Relaxed structures: TlInAsBr

Biaxial strain was applied to TlInAsBr in the (001) plane. Positive strain is tensile. Indices refer to the conventional cell of the ordered crystal (Fmmm). The atoms and the rest of the lattice relaxed, so that the only stress is the imposed one.

TlInAsBr (Fmmm), relaxed in PBE (VASP):
{"group": "Fmmm", "cell": {"a": 7.253, "b": 11.228, "c": 12.286}, "sites": [["As", "8i", 0, 0, 0.3213], ["Br", "8h", 0, 0.1691, 0], ["In", "8g", 0.2104, 0, 0.5], ["Tl", "8f", 0.25, 0.25, 0.25]]}

TlInAsBr (Fmmm), -1.5% biaxial strain in the (001) plane, relaxed in PBE (VASP):
{"group": "Fmmm", "cell": {"a": 7.144, "b": 11.06, "c": 12.463}, "sites": [["As", "8i", 0, 0, 0.3233], ["Br", "8h", 0, 0.1729, 0], ["In", "8g", 0.2118, 0, 0.5], ["Tl", "8f", 0.25, 0.25, 0.25]]}

TlInAsBr (Fmmm), +1.5% biaxial strain in the (001) plane, relaxed in PBE (VASP):
{"group": "Fmmm", "cell": {"a": 7.362, "b": 11.397, "c": 12.132}, "sites": [["As", "8i", 0, 0, 0.3195], ["Br", "8h", 0, 0.1654, 0], ["In", "8g", 0.2089, 0, 0.5], ["Tl", "8f", 0.25, 0.25, 0.25]]}

TlInAsBr (Fmmm), +3% biaxial strain in the (001) plane, relaxed in PBE (VASP):
{"group": "Fmmm", "cell": {"a": 7.471, "b": 11.565, "c": 11.995}, "sites": [["As", "8i", 0, 0, 0.3179], ["Br", "8h", 0, 0.1619, 0], ["In", "8g", 0.2075, 0, 0.5], ["Tl", "8f", 0.25, 0.25, 0.25]]}

TlInAsBr (Fmmm), +3% biaxial strain in the (001) plane, other dimensions held, relaxed in PBE (VASP):
{"group": "Fmmm", "cell": {"a": 7.471, "b": 11.565, "c": 12.287}, "sites": [["As", "8i", 0, 0, 0.322], ["Br", "8h", 0, 0.1614, 0], ["In", "8g", 0.2075, 0, 0.5], ["Tl", "8f", 0.25, 0.25, 0.25]]}
